Relaxed structures: ScNiAl2

A uniaxial stress strained ScNiAl2 along [100]. Positive strain is tensile. The atoms and the rest of the lattice relaxed, so that the only stress is the imposed one.

ScNiAl2 (Cmcm), relaxed in r2SCAN (VASP):
{"group": "Cmcm", "cell": {"a": 3.986, "b": 9.515, "c": 6.653}, "sites": [["Al", "8f", 0, 0.3518, 0.5512], ["Ni", "4c", 0, 0.2104, 0.25], ["Sc", "4c", 0, 0.0659, 0.75]]}

ScNiAl2 (Cmcm), relaxed in PBEsol (VASP):
{"group": "Cmcm", "cell": {"a": 3.974, "b": 9.456, "c": 6.635}, "sites": [["Al", "8f", 0, 0.3535, 0.5505], ["Ni", "4c", 0, 0.2102, 0.25], ["Sc", "4c", 0, 0.0666, 0.75]]}

ScNiAl2 (Cmcm), relaxed in LDA (GPAW):
{"group": "Cmcm", "cell": {"a": 3.937, "b": 9.347, "c": 6.564}, "sites": [["Al", "8f", 0, 0.3536, 0.5502], ["Ni", "4c", 0, 0.2097, 0.25], ["Sc", "4c", 0, 0.0666, 0.75]]}

ScNiAl2 (Cmcm), relaxed in revTPSS (VASP):
{"group": "Cmcm", "cell": {"a": 3.973, "b": 9.473, "c": 6.638}, "sites": [["Al", "8f", 0, 0.3535, 0.5508], ["Ni", "4c", 0, 0.2107, 0.25], ["Sc", "4c", 0, 0.067, 0.75]]}

ScNiAl2 (Cmcm), +1.2% uniaxial strain along [100], relaxed in r2SCAN (VASP):
{"group": "Cmcm", "cell": {"a": 4.034, "b": 9.494, "c": 6.616}, "sites": [["Al", "8f", 0, 0.3521, 0.5507], ["Ni", "4c", 0, 0.2088, 0.25], ["Sc", "4c", 0, 0.0664, 0.75]]}

ScNiAl2 (Cmcm), +1.2% uniaxial strain along [100], relaxed in PBEsol (VASP):
{"group": "Cmcm", "cell": {"a": 4.022, "b": 9.435, "c": 6.597}, "sites": [["Al", "8f", 0, 0.3537, 0.5501], ["Ni", "4c", 0, 0.2086, 0.25], ["Sc", "4c", 0, 0.067, 0.75]]}

ScNiAl2 (Cmcm), +2.4% uniaxial strain along [100], relaxed in r2SCAN (VASP):
{"group": "Cmcm", "cell": {"a": 4.082, "b": 9.472, "c": 6.581}, "sites": [["Al", "8f", 0, 0.3524, 0.5503], ["Ni", "4c", 0, 0.2073, 0.25], ["Sc", "4c", 0, 0.0669, 0.75]]}

ScNiAl2 (Cmcm), +2.4% uniaxial strain along [100], relaxed in PBEsol (VASP):
{"group": "Cmcm", "cell": {"a": 4.07, "b": 9.417, "c": 6.56}, "sites": [["Al", "8f", 0, 0.354, 0.5496], ["Ni", "4c", 0, 0.207, 0.25], ["Sc", "4c", 0, 0.0675, 0.75]]}

ScNiAl2 (Cmcm), +3.6% uniaxial strain along [100], relaxed in r2SCAN (VASP):
{"group": "Cmcm", "cell": {"a": 4.13, "b": 9.452, "c": 6.548}, "sites": [["Al", "8f", 0, 0.3527, 0.5498], ["Ni", "4c", 0, 0.206, 0.25], ["Sc", "4c", 0, 0.0674, 0.75]]}

ScNiAl2 (Cmcm), +3.6% uniaxial strain along [100], relaxed in PBEsol (VASP):
{"group": "Cmcm", "cell": {"a": 4.118, "b": 9.402, "c": 6.524}, "sites": [["Al", "8f", 0, 0.3542, 0.5491], ["Ni", "4c", 0, 0.2053, 0.25], ["Sc", "4c", 0, 0.0681, 0.75]]}

ScNiAl2 (Cmcm), +3.6% uniaxial strain along [100], relaxed in LDA (GPAW):
{"group": "Cmcm", "cell": {"a": 4.08, "b": 9.301, "c": 6.446}, "sites": [["Al", "8f", 0, 0.3543, 0.5487], ["Ni", "4c", 0, 0.2046, 0.25], ["Sc", "4c", 0, 0.0682, 0.75]]}

ScNiAl2 (Cmcm), +3.6% uniaxial strain along [100], relaxed in revTPSS (VASP):
{"group": "Cmcm", "cell": {"a": 4.117, "b": 9.417, "c": 6.526}, "sites": [["Al", "8f", 0, 0.3544, 0.5495], ["Ni", "4c", 0, 0.2059, 0.25], ["Sc", "4c", 0, 0.0687, 0.75]]}

ScNiAl2 (Cmcm), +3.6% uniaxial strain along [100], other dimensions held, relaxed in r2SCAN (VASP):
{"group": "Cmcm", "cell": {"a": 4.13, "b": 9.515, "c": 6.652}, "sites": [["Al", "8f", 0, 0.3516, 0.5506], ["Ni", "4c", 0, 0.2077, 0.25], ["Sc", "4c", 0, 0.0664, 0.75]]}

ScNiAl2 (Cmcm), +3.6% uniaxial strain along [100], other dimensions held, relaxed in PBEsol (VASP):
{"group": "Cmcm", "cell": {"a": 4.118, "b": 9.455, "c": 6.636}, "sites": [["Al", "8f", 0, 0.3532, 0.55], ["Ni", "4c", 0, 0.2074, 0.25], ["Sc", "4c", 0, 0.0671, 0.75]]}
